Relaxed structures: Ag3AuS2

Films of Ag3AuS2 with (0001) faces were cut to different thicknesses. Each has the bulk's composition, and bare surfaces. Indices refer to the conventional cell of the ordered crystal (R32). The in-plane lattice was held at the bulk's, and all atoms relaxed.

Ag3AuS2 (R32), relaxed in LDA (VASP):
{"group": "R32", "cell": {"a": 7.419, "c": 8.24}, "sites": [["Ag", "9e", 0, 0.618, 0.5], ["Au", "3b", 0, 0, 0.5], ["S", "6c", 0, 0, 0.2235]]}

The (0001) surface of Ag3AuS2 (R32), 5.5 Å film, relaxed in LDA (VASP):
12
Lattice="7.4189 0 0 -3.7094 6.425 0 0 0 16.6835" pbc="T T F"
S 0.077 4.417 6.03
Au 0.077 0.134 6.817
Ag -1.628 3.432 7.251
Ag 1.783 3.433 7.251
Ag 0.077 6.386 7.251
S 3.787 2.276 7.658
S 0.077 0.134 9.025
Ag 0.077 2.448 9.432
Ag -1.628 5.402 9.432
Ag 1.783 5.401 9.432
Au 3.787 2.276 9.867
S 0.077 4.417 10.654

The (0001) surface of Ag3AuS2 (R32), 8.2 Å film, relaxed in LDA (VASP):
18
Lattice="7.4189 0 0 -3.7094 6.425 0 0 0 19.4301" pbc="T T F"
S 0.077 4.417 5.898
Ag 1.643 3.166 7.075
Ag -1.789 3.687 7.075
Ag 0.378 6.398 7.075
S 3.787 2.276 7.436
Au 0.077 0.134 7.92
S 0.077 4.417 9.217
Ag 1.058 2.276 9.715
Au 3.787 2.276 9.715
Ag -2.268 4.639 9.715
Ag 1.442 6.337 9.715
S 0.077 0.134 10.213
Au 0.077 4.417 11.51
S 3.787 2.276 11.994
Ag 5.63 0.864 12.355
Ag 1.643 1.385 12.355
Ag 4.087 4.578 12.355
S 0.077 0.134 13.532

The (0001) surface of Ag3AuS2 (R32), 11.0 Å film, relaxed in LDA (VASP):
24
Lattice="7.4189 0 0 -3.7094 6.425 0 0 0 22.1767" pbc="T T F"
S 0.077 4.417 5.987
Ag 4.009 0.013 7.069
Ag 1.716 3.214 7.069
Ag -1.784 3.6 7.069
Au 0.077 0.134 7.284
S 3.787 2.276 7.607
S 0.077 0.134 9.51
Ag 1.035 2.29 9.668
Ag -2.244 4.651 9.668
Ag 1.44 6.31 9.668
Au 3.787 2.276 9.892
S 0.077 4.417 10.01
S 3.787 2.276 12.167
Au 0.077 4.417 12.285
Ag 5.15 0.382 12.508
Ag 1.466 2.041 12.508
Ag 4.745 4.403 12.508
S 0.077 0.134 12.667
S 0.077 4.417 14.57
Au 0.077 0.134 14.893
Ag 4.009 0.255 15.108
Ag 1.926 3.093 15.108
Ag -1.994 3.478 15.108
S 3.787 2.276 16.19
